Monoclinic Al3NPSb from first principles

The starting structure is that of AlP (F-43m), with 1/3 of the P replaced by Sb and 1/3 of the P replaced by N in one ordered arrangement.

Method
Structure relaxed by r2SCAN in the program VASP. Relaxed separately: PBEsol (VASP) and the machine-learned potential MACE-MPA-0.

Computing times, on virtual CPUs of a shared Intel Xeon server
Method | k-points | One run
r2SCAN (VASP) | 11×11×11 | not given
r2SCAN (GPAW) | 11×11×11 | 18 min on 8 CPUs
PBEsol (VASP) | 11×11×11 | not given
MACE-MPA-0 | n/a | under 1 s on 1 CPU
One run is the wall time to compute the 6-atom cell from scratch, at fixed geometry with those k-points, plus any analysis of its bands, orbitals and charges, which differs between methods.

The formation energy's elemental references include orthorhombic P. The density of states is a broadened average over interpolated bands, and can be 20% or more from the value at the Fermi level itself.

Structure
The crystal is monoclinic (Cm). Its primitive cell in fractional coordinates:
a, b, c = 3.7, 5.268, 6.553 Å; α, β, γ = 113.61°, 106.4°, 90°
N 0.505 0.7538 0.01
Al 0.0139 0.9357 0.0278
Al 0.6297 0.6402 0.2594
Al 0.3567 0.4417 0.7133
P 0.1593 0.4024 0.3186
Sb 0.8355 0.0762 0.6709

Properties
Formation energy (eV/atom): r2SCAN gives −0.588, PBEsol gives −0.486, MACE-MPA-0 gives −0.514
Volume per atom (Å³): r2SCAN gives 18.56, PBEsol gives 18.36, MACE-MPA-0 gives 18.71
Bulk modulus (GPa): MACE-MPA-0 gives 82
Density of states at E_F (states/eV per atom): r2SCAN gives 0.13, PBEsol gives 0.18

It has no band gap in r2SCAN.

Stability
At 0 K, MACE-MPA-0 finds no imaginary vibration in a supercell of 48 atoms.